Ru4PtNi (Cm)

This crystal was built from Ru4PtNi (Amm2; itself made from Ru by substitution) by rearranging the Ni and Pt atoms into a pattern of space group Cm.

Our DFT code relaxed the cell in r2SCAN, with our DFT code's soft PAW datasets, plane waves to 500 eV, Gaussian smearing of 0.1 eV. That geometry also served for the hybrid HSE06 (our DFT code). A copy was also relaxed with PBEsol (our DFT code).

Computing times, on virtual CPUs of a shared AMD EPYC server
Method | k-points | One run
r2SCAN (our DFT code) | 5×5×5 | 2.9 min on 4 CPUs
r2SCAN (VASP) | 5×5×5 | not given
PBEsol (our DFT code) | 5×5×5 | 3.5 min on 2 CPUs
r2SCAN (our DFT code, second run) | 5×5×5 | 3.9 min on 2 CPUs
HSE06 (our DFT code) | 5×5×5 | 3.8 min on 16 CPUs
One run is the wall time to compute the 24-atom cell from scratch, at fixed geometry with those k-points, plus any analysis of its bands, orbitals and charges, which differs between methods.

The properties listed below are for a state with no moment on Ni. HSE06 tends to make a metal's bands too wide and its moments too large, so a GGA is often nearer to measurement. The density of states is a broadened average over interpolated bands, and can be 20% or more from the value at the Fermi level itself.

Property | r2SCAN | HSE06 | PBEsol
Formation energy (eV/atom) | 0.095 | n/a | 0.081
Volume per atom (Å³) | 13.37 | n/a | 13.19
Bulk modulus (GPa) | n/a | n/a | 316
Density of states within 0.4 eV of E_F (states/eV per atom) | 1.14 | 0.82 | 1.17

It has no band gap in r2SCAN, and the states at the Fermi level are mainly Ru d. It has none in HSE06 either.

At 0 K, the machine-learned potential MACE-MPA-0 finds no imaginary vibration at the zone centre. In r2SCAN another ordering, of space group Pm, lies 10 meV/atom lower.

The crystal is monoclinic, Cm (No. 8), with a = 10.832 Å, b = 8.516 Å, c = 7.086 Å, β = 101.0°. Its sites are Ni 2a (0.7781, 0, 0.221), 2a (0.8585, 0, 0.886), 2a (0.3619, 0, 0.884), 2a (0.6122, 0, 0.884); Pt 2a (0.0238, 0, 0.223), 2a (0.2791, 0, 0.222), 2a (0.5291, 0, 0.217), 2a (0.1097, 0, 0.884); Ru 4b (0.2259, 0.254, 0.782), 4b (0.4693, 0.246, 0.782), 4b (0.3056, 0.254, 0.442), 4b (0.0560, 0.251, 0.449), 2a (0.6962, 0, 0.560), 2a (0.9415, 0, 0.559), 2a (0.1980, 0, 0.560), 2a (0.4447, 0, 0.563), 4b (0.1425, 0.255, 0.108), 4b (0.3843, 0.254, 0.104).